Relaxed structures: KBaSb

In KBaSb, one Sb atom in 8 was replaced by Si or Te. All runs used one cell of 24 atoms, in which the atoms and the lattice relaxed.

KBaSb (F-43m), relaxed in SCAN+rVV10 (VASP):
{"group": "F-43m", "cell": {"a": 8.197}, "sites": [["Ba", "4b", 0, 0, 0.5], ["K", "4a", 0, 0, 0], ["Sb", "4d", 0.25, 0.25, 0.75]]}

KBaSb (F-43m), relaxed in HISS (our DFT code):
{"group": "F-43m", "cell": {"a": 8.237}, "sites": [["Ba", "4b", 0, 0, 0.5], ["K", "4a", 0, 0, 0], ["Sb", "4d", 0.25, 0.25, 0.75]]}

Si substituting for Sb in KBaSb (F-43m), 1 in 8, spin-polarized, relaxed in r2SCAN (our DFT code):
{"group": "F-43m", "cell": {"a": 16.431}, "sites": [["Ba", "16e", 0.1252, 0.1252, 0.3748], ["Ba", "16e", 0.1277, 0.1277, 0.8723], ["K", "16e", 0.124, 0.124, 0.124], ["K", "16e", 0.1258, 0.1258, 0.6258], ["Sb", "4c", 0.25, 0.25, 0.25], ["Sb", "24f", 0, 0, 0.2499], ["Si", "4d", 0.25, 0.25, 0.75]]}

Si substituting for Sb in KBaSb (F-43m), 1 in 8, spin-polarized, relaxed in PBEsol (our DFT code):
{"group": "F-43m", "cell": {"a": 16.196}, "sites": [["Ba", "16e", 0.1252, 0.1252, 0.3748], ["Ba", "16e", 0.1283, 0.1283, 0.8717], ["K", "16e", 0.1238, 0.1238, 0.1238], ["K", "16e", 0.126, 0.126, 0.626], ["Sb", "4c", 0.25, 0.25, 0.25], ["Sb", "24f", 0, 0, 0.2499], ["Si", "4d", 0.25, 0.25, 0.75]]}

Si substituting for Sb in KBaSb (F-43m), 1 in 8, spin-polarized, relaxed in SCAN+rVV10 (VASP):
{"group": "F-43m", "cell": {"a": 16.332}, "sites": [["Ba", "16e", 0.1252, 0.1252, 0.3748], ["Ba", "16e", 0.1275, 0.1275, 0.8725], ["K", "16e", 0.1239, 0.1239, 0.1239], ["K", "16e", 0.1261, 0.1261, 0.6261], ["Sb", "4c", 0.25, 0.25, 0.25], ["Sb", "24f", 0, 0, 0.2499], ["Si", "4d", 0.25, 0.25, 0.75]]}

Te substituting for Sb in KBaSb (F-43m), 1 in 8, spin-polarized, relaxed in r2SCAN (our DFT code) (doubtful: the k-mesh, or the interpolation on it, may be too coarse):
{"group": "F-43m", "cell": {"a": 16.496}, "sites": [["Ba", "16e", 0.1214, 0.1214, 0.8786], ["Ba", "16e", 0.1257, 0.1257, 0.3743], ["K", "16e", 0.1238, 0.1238, 0.6238], ["K", "16e", 0.1265, 0.1265, 0.1265], ["Sb", "4c", 0.25, 0.25, 0.25], ["Sb", "24f", 0, 0, 0.2493], ["Te", "4d", 0.25, 0.25, 0.75]]}

Te substituting for Sb in KBaSb (F-43m), 1 in 8, spin-polarized, relaxed in PBEsol (our DFT code) (doubtful):
{"group": "F-43m", "cell": {"a": 16.262}, "sites": [["Ba", "16e", 0.1215, 0.1215, 0.8785], ["Ba", "16e", 0.1256, 0.1256, 0.3744], ["K", "16e", 0.1238, 0.1238, 0.6238], ["K", "16e", 0.1264, 0.1264, 0.1264], ["Sb", "4c", 0.25, 0.25, 0.25], ["Sb", "24f", 0, 0, 0.2493], ["Te", "4d", 0.25, 0.25, 0.75]]}

Te substituting for Sb in KBaSb (F-43m), 1 in 8, spin-polarized, relaxed in SCAN+rVV10 (VASP) (doubtful):
{"group": "F-43m", "cell": {"a": 16.391}, "sites": [["Ba", "16e", 0.1217, 0.1217, 0.8783], ["Ba", "16e", 0.1259, 0.1259, 0.3741], ["K", "16e", 0.1241, 0.1241, 0.6241], ["K", "16e", 0.1263, 0.1263, 0.1263], ["Sb", "4c", 0.25, 0.25, 0.25], ["Sb", "24f", 0, 0, 0.2494], ["Te", "4d", 0.25, 0.25, 0.75]]}
